La4CuGa (P4/mmm)

This crystal was modelled from La4CuZn (P4/mmm) by replacing Zn by Ga.

How was it computed?
Our DFT code relaxed the cell in PBEsol, with our DFT code's soft PAW datasets, plane waves to 420 eV, Gaussian smearing of 0.1 eV. A copy was also relaxed with the hybrid HSE03 (our DFT code) and BEEF-vdW (VASP).

Computing times, on virtual CPUs of a shared AMD EPYC server
Method | k-points | One run
PBEsol (our DFT code) | 10×10×3 | 28 s on 1 CPU
BEEF-vdW (VASP) | 10×10×3 | not given
HSE03 (our DFT code) | 8×8×3 | 87 s on 4 CPUs
One run is the wall time to compute the 6-atom cell from scratch, at fixed geometry with those k-points, plus any analysis of its bands, orbitals and charges, which differs between methods.

HSE03 tends to make a metal's bands too wide and its moments too large, so a GGA is often nearer to measurement. HSE03 is the screened hybrid HSE with about the range that was first printed for it, which is shorter than HSE06's. BEEF-vdW is a GGA with nonlocal correlation for dispersion forces, fitted with surface chemistry in mind. The density of states is a broadened average over interpolated bands, and can be 20% or more from the value at the Fermi level itself.

What does the calculation predict?
Formation energy (eV/atom): PBEsol gives −0.194, BEEF-vdW gives −0.229
Volume per atom (Å³): PBEsol gives 26.96, HSE03 gives 30.85, BEEF-vdW gives 29.98
Bulk modulus (GPa): PBEsol gives 32
Density of states at E_F (states/eV per atom): PBEsol gives 1.06, HSE03 gives 1.17, BEEF-vdW gives 1.44
Shear modulus (GPa): PBEsol gives 17
Debye temperature from elasticity (K): PBEsol gives 171

It has no band gap in PBEsol, and the states at the Fermi level are mainly La d. It has none in HSE03 either. PBEsol in the program GPAW has no result, as it didn't converge within the allowed steps. r2SCAN in the program GPAW has no result, as it relaxes the crystal to another structure.

What is known of its stability?
At 0 K, PBEsol finds no imaginary vibration at the zone centre.

Where are the atoms?
data_La4CuGa
_symmetry_space_group_name_H-M 'P4/mmm'
_symmetry_Int_Tables_number 123
_cell_length_a 3.764
_cell_length_b 3.764
_cell_length_c 11.416
_cell_angle_alpha 90
_cell_angle_beta 90
_cell_angle_gamma 90
loop_
_atom_site_label
_atom_site_fract_x
_atom_site_fract_y
_atom_site_fract_z
Cu1 0 0 0
Ga1 0.5 0.5 0.5
La1 0 0 0.3533
La2 0.5 0.5 0.1427